Relaxed structures: Pd2Ge

Films of Pd2Ge with (10-10) faces were cut to different thicknesses. Each has the bulk's composition, and bare surfaces. The in-plane lattice was held at the bulk's, and all atoms relaxed.

The (10-10) surface of Pd2Ge (P-62m), 5.8 Å film, relaxed in PBEsol (VASP):
9
Lattice="6.6739 0 0 0 3.4384 0 0 0 17.5302" pbc="T T F"
Pd 1.821 1.719 6.668
Ge 0.034 0 6.873
Pd 4.258 0 7.161
Pd 1.681 0 8.765
Ge 3.46 1.719 8.765
Pd 5.99 1.719 8.765
Pd 4.258 0 10.369
Ge 0.034 0 10.657
Pd 1.821 1.719 10.862

The (10-10) surface of Pd2Ge (P-62m), 11.6 Å film, relaxed in PBEsol (VASP):
18
Lattice="6.6739 0 0 0 3.4384 0 0 0 23.3092" pbc="T T F"
Pd 1.754 1.719 6.719
Ge 6.655 0 6.865
Pd 4.2 0 7.138
Ge 3.389 1.719 8.691
Pd 5.978 1.719 8.692
Pd 1.595 0 8.879
Pd 4.289 0 10.282
Ge 0.038 0 10.719
Pd 2.136 1.719 11.083
Pd 5.473 1.719 12.226
Ge 3.375 0 12.59
Pd 0.952 0 13.027
Pd 4.932 0 14.43
Ge 0.052 1.719 14.618
Pd 2.641 1.719 14.617
Pd 0.863 0 16.171
Ge 3.318 0 16.444
Pd 5.091 1.719 16.59

The (10-10) surface of Pd2Ge (P-62m), 17.3 Å film, relaxed in PBEsol (VASP):
27
Lattice="6.6739 0 0 0 3.4384 0 0 0 29.0882" pbc="T T F"
Pd 1.736 1.719 6.71
Ge 6.633 0 6.863
Pd 4.177 0 7.147
Ge 3.368 1.719 8.701
Pd 5.956 1.719 8.691
Pd 1.573 0 8.868
Pd 4.279 0 10.287
Ge 0.021 0 10.715
Pd 2.125 1.719 11.067
Pd 5.4 1.719 12.271
Ge 3.376 0 12.613
Pd 0.933 0 12.993
Pd 4.916 0 14.544
Ge 0.035 1.719 14.544
Pd 2.655 1.719 14.544
Pd 0.933 0 16.095
Ge 3.376 0 16.475
Pd 5.4 1.719 16.817
Pd 2.125 1.719 18.021
Ge 0.021 0 18.373
Pd 4.279 0 18.802
Pd 1.573 0 20.221
Ge 3.368 1.719 20.387
Pd 5.956 1.719 20.397
Pd 4.177 0 21.941
Ge 6.633 0 22.225
Pd 1.736 1.719 22.378
